Relaxed structures: WAs

Superlattices of WAs and TaAs were built with (010) interfaces. Each has n planes of W and then n of Ta, and n was varied. Each stands free: its atoms and lattice relaxed, so the two kinds of layer share one in-plane lattice. The two pure crystals are given unstrained, in the same structure.

WAs (Pnma), relaxed in MS-PBEl (VASP):
{"group": "Pnma", "cell": {"a": 6.023, "b": 3.359, "c": 6.346}, "sites": [["As", "4c", 0.1832, 0.25, 0.4321], ["W", "4c", 0.0151, 0.25, 0.8192]]}

TaWAs2 (Pmc21), 1 + 1 superlattice, relaxed in PBEsol (our DFT code):
{"group": "Pmc2_1", "cell": {"a": 3.44, "b": 6.382, "c": 6.084}, "sites": [["As", "2a", 0, 0.3148, 0.186], ["As", "2b", 0.5, 0.1732, 0.8102], ["Ta", "2b", 0.5, 0.43, 0.4894], ["W", "2a", 0, 0.0701, 0.5144]]}

TaWAs2 (Pmc21), 1 + 1 superlattice, relaxed in MS-PBEl (VASP):
{"group": "Pmc2_1", "cell": {"a": 3.448, "b": 6.409, "c": 6.077}, "sites": [["As", "2a", 0, 0.3142, 0.1843], ["As", "2b", 0.5, 0.1732, 0.8118], ["Ta", "2b", 0.5, 0.4294, 0.4898], ["W", "2a", 0, 0.0707, 0.5142]]}

TaWAs2 (Pmc21), 1 + 1 superlattice, relaxed in HSE06 (our DFT code):
{"group": "Pmc2_1", "cell": {"a": 3.467, "b": 6.349, "c": 6.135}, "sites": [["As", "2a", 0, 0.3159, 0.187], ["As", "2b", 0.5, 0.1713, 0.8082], ["Ta", "2b", 0.5, 0.4277, 0.4892], ["W", "2a", 0, 0.0717, 0.5156]]}

TaWAs2 (P21/c), 2 + 2 superlattice, relaxed in PBEsol (our DFT code):
{"group": "P2_1/c", "cell": {"a": 6.894, "b": 6.36, "c": 6.099, "beta": 90.22}, "sites": [["As", "4e", 0.1216, 0.0649, 0.3141], ["As", "4e", 0.3715, 0.5773, 0.1907], ["Ta", "4e", 0.3688, 0.1822, 0.0117], ["W", "4e", 0.12, 0.6781, 0.4851]]}

TaWAs2 (P21/c), 2 + 2 superlattice, relaxed in MS-PBEl (VASP):
{"group": "P2_1/c", "cell": {"a": 6.908, "b": 6.392, "c": 6.085, "beta": 90.23}, "sites": [["As", "4e", 0.1215, 0.0647, 0.3156], ["As", "4e", 0.3714, 0.577, 0.1889], ["Ta", "4e", 0.3687, 0.1813, 0.0114], ["W", "4e", 0.12, 0.6781, 0.4857]]}

TaWAs2 (P21/c), 2 + 2 superlattice, relaxed in HSE06 (our DFT code):
{"group": "P2_1/c", "cell": {"a": 6.97, "b": 6.315, "c": 6.148, "beta": 90.13}, "sites": [["As", "4e", 0.121, 0.0655, 0.3141], ["As", "4e", 0.3708, 0.5806, 0.1937], ["Ta", "4e", 0.3675, 0.1806, 0.0134], ["W", "4e", 0.1179, 0.6752, 0.4846]]}

TaAs (Pnma), relaxed in MS-PBEl (VASP):
{"group": "Pnma", "cell": {"a": 6.171, "b": 3.445, "c": 6.557}, "sites": [["As", "4c", 0.1894, 0.25, 0.4296], ["Ta", "4c", 0.0065, 0.25, 0.8178]]}

TaAs (Pnma), relaxed in HSE06 (our DFT code):
{"group": "Pnma", "cell": {"a": 6.211, "b": 3.487, "c": 6.494}, "sites": [["As", "4c", 0.1938, 0.25, 0.4252], ["Ta", "4c", 0.0066, 0.25, 0.8177]]}
